Relaxed structures: InGa3Sb4

One point defect at a time was put into InGa3Sb4: Ga vacancy (site 6 of 6); In vacancy (site 2 of 2); Sb vacancy (site 1 of 8). The perfect cell has 48 atoms. Its lattice was held, and the atoms relaxed.

A neutral Ga vacancy (site 6 of 6) in InGa3Sb4 (R3m), 48-atom cell, relaxed in PBEsol:
47
Lattice="0 7.612 0 6.5922 3.806 0 0 2.5373 -28.7404" pbc="T T T"
Sb 0.013 5.085 -27.928
Sb 4.395 5.063 -27.928
Sb 2.184 8.891 -27.928
Ga 0.004 5.08 -25.255
Ga 4.395 5.073 -25.255
Ga 2.193 8.886 -25.255
Sb 2.197 3.809 -24.386
Sb 0 7.615 -24.386
Sb 4.395 7.615 -24.4
Ga 2.197 3.807 -21.715
Ga 0.001 7.613 -21.715
Ga 4.395 7.615 -21.724
Sb 2.2 6.345 -20.85
Sb 6.589 6.345 -20.85
Sb 4.395 10.152 -20.85
Ga 2.204 6.341 -18.179
Ga 6.585 6.341 -18.179
Ga 4.395 10.153 -18.18
Sb 0.001 5.075 -17.319
Sb 4.395 5.073 -17.288
Sb 2.197 8.881 -17.319
In -0.001 5.071 -14.489
In 2.198 8.877 -14.489
In 4.395 5.071 -14.441
Sb 2.181 3.794 -13.349
Sb 0.016 7.6 -13.349
Sb 4.395 7.626 -13.347
Ga 2.204 3.802 -10.672
Ga 4.395 7.599 -10.671
Ga 6.585 11.414 -10.672
Sb 2.216 6.326 -9.789
Sb 6.574 6.326 -9.789
Sb 4.395 10.164 -9.788
In 2.688 6.042 -6.901
In 6.102 6.042 -6.901
In 4.395 10.739 -6.905
Sb 2.209 8.875 -6.278
Sb 6.581 8.875 -6.278
Sb 4.395 5.088 -4.212
Ga 0.001 5.08 -3.653
Ga 2.197 8.886 -3.653
Sb 2.175 3.797 -2.722
Sb 0.022 7.603 -2.722
Sb 4.395 7.647 -2.717
Ga 2.22 3.822 -0.05
Ga 6.569 3.822 -0.05
Ga 4.395 7.588 -0.047

A neutral Ga vacancy (site 6 of 6) in InGa3Sb4 (R3m), 48-atom cell, relaxed in r2SCAN:
47
Lattice="0 7.6405 0 6.6169 3.8202 0 0 2.5468 -28.8784" pbc="T T T"
Ga 4.411 10.19 -28.832
Sb 0.011 5.11 -28.007
Sb 4.411 5.111 -28.011
Sb 2.194 8.93 -28.007
Ga 0.005 5.104 -25.335
Ga 4.411 5.111 -25.337
Ga 2.201 8.924 -25.335
Sb 2.208 3.831 -24.476
Sb 4.411 7.655 -24.477
Sb 6.614 11.471 -24.476
Ga 2.206 3.826 -21.805
Ga 0 7.646 -21.805
Ga 4.411 7.649 -21.804
Sb 2.207 6.371 -20.944
Sb 6.616 6.371 -20.944
Sb 4.411 10.195 -20.942
Ga 2.209 6.364 -18.273
Ga 6.613 6.364 -18.273
Ga 4.411 10.192 -18.272
Sb 4.411 5.094 -17.392
Sb 2.208 8.912 -17.417
Sb 6.615 8.912 -17.417
In 2.215 8.896 -14.581
In 6.608 8.896 -14.581
In 4.411 5.088 -14.54
Sb 2.191 3.798 -13.479
Sb 0.015 7.618 -13.479
Sb 4.411 7.638 -13.441
Ga 2.215 3.805 -10.814
Ga 4.411 7.608 -10.761
Ga 6.608 11.445 -10.814
Sb 2.207 6.331 -9.917
Sb 6.615 6.331 -9.917
Sb 4.411 10.191 -9.933
In 4.411 3.263 -7.097
In 2.536 5.944 -7.032
In 6.287 5.944 -7.032
Sb 2.367 8.857 -6.298
Sb 6.456 8.857 -6.298
Sb 4.411 5.174 -3.973
Ga 2.23 8.943 -3.671
Ga 6.592 8.943 -3.671
Sb 2.153 3.83 -2.683
Sb 0.052 7.65 -2.683
Sb 4.411 7.742 -2.61
Ga 2.215 3.845 -0.004
Ga 6.607 3.845 -0.004

A neutral In vacancy (site 2 of 2) in InGa3Sb4 (R3m), 48-atom cell, relaxed in PBEsol:
47
Lattice="0 7.612 0 6.5922 3.806 0 0 2.5373 -28.7404" pbc="T T T"
Sb 0 5.076 -27.868
Sb 4.395 5.076 -27.908
Sb 2.197 8.882 -27.868
Ga 0 5.075 -25.201
Ga 4.395 5.076 -25.231
Ga 2.197 8.881 -25.201
Sb 2.202 3.809 -24.337
Sb 4.395 7.61 -24.337
Sb 6.588 11.421 -24.337
Ga 2.201 3.807 -21.665
Ga 4.395 7.611 -21.665
Ga 6.589 11.419 -21.665
Sb 0.001 2.538 -20.794
Sb 2.196 6.344 -20.794
Sb 4.395 10.148 -20.786
Ga 0.001 2.537 -18.121
Ga 2.197 6.343 -18.121
Ga 4.395 10.148 -18.109
Sb 0.004 5.072 -17.241
Sb 4.395 5.078 -17.243
Sb 2.193 8.878 -17.241
In 0.007 5.069 -14.399
In 4.395 5.081 -14.401
In 2.19 8.875 -14.399
Sb 2.211 3.797 -13.272
Sb 4.395 7.625 -13.271
Sb 6.578 11.409 -13.272
Ga 2.275 3.76 -10.584
Ga 4.395 7.7 -10.585
Ga 6.514 11.372 -10.584
Sb 0 2.536 -9.821
Sb 2.198 6.342 -9.821
Sb 4.395 10.148 -9.468
In 0.001 2.538 -6.956
In 2.197 6.344 -6.956
Sb 4.395 4.573 -6.23
Sb 2.633 9.132 -6.229
Sb 6.157 9.132 -6.229
Ga 4.395 5.052 -3.594
Ga 2.218 8.893 -3.592
Ga 6.572 8.893 -3.592
Sb 2.187 3.813 -2.685
Sb 0.01 7.619 -2.685
Sb 4.395 7.601 -2.685
Ga 0.014 0.01 -0.018
Ga 2.183 3.816 -0.018
Ga 4.395 7.596 -0.017

A neutral In vacancy (site 2 of 2) in InGa3Sb4 (R3m), 48-atom cell, relaxed in r2SCAN:
47
Lattice="0 7.6405 0 6.6169 3.8202 0 0 2.5468 -28.8784" pbc="T T T"
Ga 0.012 2.554 -28.869
Ga 2.194 6.374 -28.869
Ga 4.411 10.173 -28.869
Sb 0 5.094 -27.982
Sb 4.411 5.094 -28.014
Sb 2.206 8.914 -27.982
Ga 0 5.094 -25.312
Ga 4.411 5.094 -25.335
Ga 2.206 8.914 -25.312
Sb 2.209 3.822 -24.446
Sb 4.411 7.638 -24.446
Sb 6.614 11.463 -24.446
Ga 2.208 3.822 -21.77
Ga 4.411 7.64 -21.77
Ga 6.614 11.462 -21.77
Sb 0.001 2.548 -20.9
Sb 2.205 6.368 -20.9
Sb 4.411 10.187 -20.895
Ga 0 2.548 -18.222
Ga 2.205 6.368 -18.222
Ga 4.411 10.187 -18.215
Sb 0.003 5.093 -17.345
Sb 4.411 5.097 -17.346
Sb 2.203 8.913 -17.345
In 0.004 5.091 -14.492
In 4.411 5.098 -14.493
In 2.202 8.911 -14.492
Sb 2.215 3.815 -13.371
Sb 4.411 7.65 -13.371
Sb 6.608 11.456 -13.371
Ga 2.269 3.783 -10.676
Ga 4.411 7.713 -10.677
Ga 6.553 11.424 -10.676
Sb 0 2.546 -9.886
Sb 2.206 6.367 -9.886
Sb 4.411 10.187 -9.631
In 0 2.547 -7.002
In 2.205 6.367 -7.002
Sb 4.411 4.644 -6.207
Sb 2.596 9.139 -6.206
Sb 6.227 9.139 -6.206
Ga 4.411 5.071 -3.566
Ga 2.224 8.924 -3.566
Ga 6.598 8.924 -3.566
Sb 2.196 3.825 -2.661
Sb 0.01 7.645 -2.661
Sb 4.411 7.629 -2.661

A neutral Sb vacancy (site 1 of 8) in InGa3Sb4 (R3m), 48-atom cell, relaxed in PBEsol:
47
Lattice="0 7.612 0 6.5922 3.806 0 0 2.5373 -28.7404" pbc="T T T"
Ga 0 2.858 -28.223
Ga 1.922 6.186 -28.227
Ga 4.67 9.992 -28.227
Sb 4.394 5.076 -27.831
Sb 2.198 8.881 -27.831
Ga 0 5.076 -26.45
Ga 4.394 5.074 -25.19
Ga 2.198 8.88 -25.19
Sb 2.044 3.894 -24.58
Sb 0 7.433 -24.581
Sb 4.549 7.7 -24.58
Ga 2.146 3.833 -21.904
Ga 0 7.55 -21.905
Ga 4.446 7.639 -21.904
Sb 0 2.5 -20.98
Sb 2.227 6.358 -20.98
Sb 4.365 10.164 -20.98
Ga 0 2.518 -18.301
Ga 2.212 6.35 -18.303
Ga 4.38 10.156 -18.303
Sb 0 5.074 -17.426
Sb 4.394 5.072 -17.38
Sb 2.198 8.878 -17.38
In 0 5.074 -14.573
In 4.394 5.072 -14.536
In 2.199 8.878 -14.536
Sb 2.189 3.807 -13.405
Sb 0 7.604 -13.405
Sb 4.403 7.613 -13.405
Ga 2.189 3.804 -10.725
Ga 0 7.615 -10.725
Ga 4.403 7.61 -10.725
Sb 0 2.535 -9.809
Sb 2.199 6.344 -9.84
Sb 4.393 10.15 -9.84
In 2.199 6.346 -6.987
In 4.394 10.152 -6.987
In 0 2.539 -6.933
Sb 0 5.098 -5.831
Sb 4.378 5.067 -5.828
Sb 2.214 8.873 -5.828
Ga 0 5.089 -3.135
Ga 4.386 5.073 -3.133
Ga 2.206 8.879 -3.133
Sb 2.16 3.788 -2.224
Sb 4.432 7.594 -2.224
Sb 0 7.659 -2.222
